Relaxed structures: Zn4S2SeTe

The S and Se atoms of Zn4S2SeTe were arranged in different patterns on the sites that they share. All patterns used one cell of 16 atoms with 6 of these sites, and the atoms and the lattice relaxed.

Zn4S2SeTe (P3m1), P3m1 order with 20% unlike pairs, relaxed in PBE (ABINIT):
{"group": "P3m1", "cell": {"a": 4.031, "c": 13.229}, "sites": [["S", "1b", "1/3", "2/3", 0.6753], ["S", "1c", "2/3", "1/3", 0.4432], ["Se", "1b", "1/3", "2/3", 0.2001], ["Te", "1c", "2/3", "1/3", 0.9301], ["Zn", "1b", "1/3", "2/3", 0.0138], ["Zn", "1b", "1/3", "2/3", 0.4965], ["Zn", "1c", "2/3", "1/3", 0.2647], ["Zn", "1c", "2/3", "1/3", 0.728]]}

Zn4S2SeTe (P3m1), P3m1 order with 40% unlike pairs, relaxed in PBE (ABINIT):
{"group": "P3m1", "cell": {"a": 4.03, "c": 13.236}, "sites": [["S", "1b", "1/3", "2/3", 0.1965], ["S", "1b", "1/3", "2/3", 0.6801], ["Se", "1c", "2/3", "1/3", 0.4371], ["Te", "1c", "2/3", "1/3", 0.9349], ["Zn", "1b", "1/3", "2/3", 0.0194], ["Zn", "1b", "1/3", "2/3", 0.5016], ["Zn", "1c", "2/3", "1/3", 0.2489], ["Zn", "1c", "2/3", "1/3", 0.7331]]}

Zn4S2SeTe (P3m1), P3m1 order with 30% unlike pairs, relaxed in PBE (ABINIT):
{"group": "P3m1", "cell": {"a": 4.03, "c": 26.463}, "sites": [["S", "1a", 0, 0, 0.2228], ["S", "1c", "2/3", "1/3", 0.3389], ["S", "1c", "2/3", "1/3", 0.597], ["S", "1c", "2/3", "1/3", 0.8389], ["Se", "1a", 0, 0, 0.7173], ["Se", "1c", "2/3", "1/3", 0.1012], ["Te", "1a", 0, 0, 0.4662], ["Te", "1a", 0, 0, 0.9663], ["Zn", "1a", 0, 0, 0.1335], ["Zn", "1a", 0, 0, 0.3653], ["Zn", "1a", 0, 0, 0.6232], ["Zn", "1a", 0, 0, 0.8654], ["Zn", "1c", "2/3", "1/3", 0.0081], ["Zn", "1c", "2/3", "1/3", 0.2495], ["Zn", "1c", "2/3", "1/3", 0.5085], ["Zn", "1c", "2/3", "1/3", 0.7497]]}

Zn4S2SeTe (P3m1), P3m1 order with 10% unlike pairs, relaxed in PBE (ABINIT):
{"group": "P3m1", "cell": {"a": 4.031, "c": 26.462}, "sites": [["S", "1a", 0, 0, 0.218], ["S", "1c", "2/3", "1/3", 0.102], ["S", "1c", "2/3", "1/3", 0.3339], ["S", "1c", "2/3", "1/3", 0.8437], ["Se", "1a", 0, 0, 0.7222], ["Se", "1c", "2/3", "1/3", 0.5964], ["Te", "1a", 0, 0, 0.4614], ["Te", "1a", 0, 0, 0.9712], ["Zn", "1a", 0, 0, 0.1286], ["Zn", "1a", 0, 0, 0.3603], ["Zn", "1a", 0, 0, 0.6283], ["Zn", "1a", 0, 0, 0.8702], ["Zn", "1c", "2/3", "1/3", 0.0134], ["Zn", "1c", "2/3", "1/3", 0.2445], ["Zn", "1c", "2/3", "1/3", 0.5033], ["Zn", "1c", "2/3", "1/3", 0.7545]]}
